Relaxed structures: SrSn2Te3

One point defect at a time was put into SrSn2Te3: Sn vacancy; Te-on-Sn antisite; O interstitial. The perfect cell has 24 atoms. Its lattice was held, and the atoms relaxed.

A neutral Sn vacancy in SrSn2Te3 (P-3m1), 24-atom cell, relaxed in r2SCAN:
{"group": "P3m1", "cell": {"a": 9.185, "c": 11.323}, "sites": [["Sn", "1c", "2/3", "1/3", 0.6423], ["Sn", "3d", 0.0117, 0.5058, 0.3314], ["Sn", "3d", 0.1656, 0.3312, 0.6597], ["Sr", "1b", "1/3", "2/3", 0.9986], ["Sr", "3d", 0.3305, 0.1652, 0.006], ["Te", "1a", 0, 0, 0.826], ["Te", "1b", "1/3", "2/3", 0.5017], ["Te", "1c", "2/3", "1/3", 0.1791], ["Te", "3d", 0.1701, 0.3403, 0.1784], ["Te", "3d", 0.3463, 0.1732, 0.5085], ["Te", "3d", 0.5064, 0.0128, 0.8201]]}

A neutral Sn vacancy in SrSn2Te3 (P-3m1), 24-atom cell, relaxed in PBEsol:
{"group": "P3m1", "cell": {"a": 9.049, "c": 11.195}, "sites": [["Sn", "1c", "2/3", "1/3", 0.6407], ["Sn", "3d", 0.0095, 0.5047, 0.334], ["Sn", "3d", 0.1656, 0.3312, 0.6603], ["Sr", "1b", "1/3", "2/3", 0.9995], ["Sr", "3d", 0.3306, 0.1653, 0.0063], ["Te", "1a", 0, 0, 0.8259], ["Te", "1b", "1/3", "2/3", 0.5023], ["Te", "1c", "2/3", "1/3", 0.1805], ["Te", "3d", 0.1694, 0.3389, 0.1792], ["Te", "3d", 0.3396, 0.1698, 0.5044], ["Te", "3d", 0.506, 0.0121, 0.8194]]}

A neutral Te-on-Sn antisite in SrSn2Te3 (P-3m1), 24-atom cell, relaxed in r2SCAN:
24
Lattice="9.1849 0 0 -4.5924 7.9543 0 0 0 11.323" pbc="T T T"
Sr 2.232 3.953 0.05
Sr 6.859 3.974 0.028
Sr 4.563 7.95 0.028
Te 2.385 1.242 1.936
Te -0.04 5.442 1.936
Te 4.555 5.295 2.015
Te 6.916 1.355 2.075
Sn 4.602 2.586 3.76
Sn -2.257 6.665 3.768
Sn 2.233 6.69 3.76
Te 0.136 2.744 4.24
Te 2.221 3.947 5.644
Te -0.041 7.944 5.673
Te 6.749 3.99 5.786
Te 4.522 7.847 5.786
Sn 4.74 5.402 7.421
Sn 2.305 1.33 7.489
Sn 6.863 1.324 7.518
Sn -0.003 5.328 7.489
Te -0.05 2.636 9.33
Te 4.519 2.672 9.316
Te -2.377 6.595 9.27
Te 2.266 6.574 9.316
Sr 4.639 0.04 11.281

A neutral Te-on-Sn antisite in SrSn2Te3 (P-3m1), 24-atom cell, relaxed in PBEsol:
24
Lattice="9.0491 0 0 -4.5246 7.8368 0 0 0 11.1954" pbc="T T T"
Sr 9.038 -0.001 0.015
Sr 4.589 0.05 0.006
Sr 2.213 3.903 0.034
Sr 6.77 3.929 0.015
Te 2.334 1.249 1.952
Te 4.496 5.221 1.99
Te -0.025 5.335 1.952
Te 6.893 1.381 2.114
Sn 4.515 2.579 3.759
Sn -2.269 6.54 3.774
Sn 2.217 6.559 3.759
Te 0.073 2.667 4.066
Te 2.188 3.889 5.558
Te -0.032 7.831 5.602
Te 6.659 3.95 5.679
Te 4.476 7.731 5.679
Sn 2.236 1.295 7.387
Sn 6.745 1.295 7.413
Sn -0.034 5.227 7.387
Sn 4.597 5.28 7.395
Te -0.037 2.604 9.205
Te 4.476 2.61 9.201
Te -2.293 6.526 9.171
Te 2.225 6.509 9.201

A neutral O interstitial in SrSn2Te3 (P-3m1), 24-atom cell, relaxed in r2SCAN:
{"group": "P3m1", "cell": {"a": 9.185, "c": 11.323}, "sites": [["O", "1a", 0, 0, 0.9683], ["Sn", "1a", 0, 0, 0.349], ["Sn", "1c", "2/3", "1/3", 0.6664], ["Sn", "3d", 0.1792, 0.3585, 0.6582], ["Sn", "3d", 0.506, 0.012, 0.3409], ["Sr", "1b", "1/3", "2/3", 0.0089], ["Sr", "3d", 0.3063, 0.1532, 0.004], ["Te", "1a", 0, 0, 0.7888], ["Te", "1b", "1/3", "2/3", 0.4931], ["Te", "1c", "2/3", "1/3", 0.1744], ["Te", "3d", 0.0009, 0.5004, 0.8309], ["Te", "3d", 0.1696, 0.3391, 0.1903], ["Te", "3d", 0.3333, 0.1667, 0.5079]]}

A neutral O interstitial in SrSn2Te3 (P-3m1), 24-atom cell, relaxed in PBEsol:
{"group": "P3m1", "cell": {"a": 9.049, "c": 11.195}, "sites": [["O", "1a", 0, 0, 0.9689], ["Sn", "1a", 0, 0, 0.3478], ["Sn", "1c", "2/3", "1/3", 0.6665], ["Sn", "3d", 0.1796, 0.3593, 0.6583], ["Sn", "3d", 0.5066, 0.0133, 0.3417], ["Sr", "1b", "1/3", "2/3", 0.009], ["Sr", "3d", 0.3063, 0.1531, 0.0039], ["Te", "1a", 0, 0, 0.7858], ["Te", "1b", "1/3", "2/3", 0.4899], ["Te", "1c", "2/3", "1/3", 0.1732], ["Te", "3d", 0.0001, 0.5001, 0.8308], ["Te", "3d", 0.1697, 0.3394, 0.1913], ["Te", "3d", 0.3324, 0.1662, 0.5089]]}
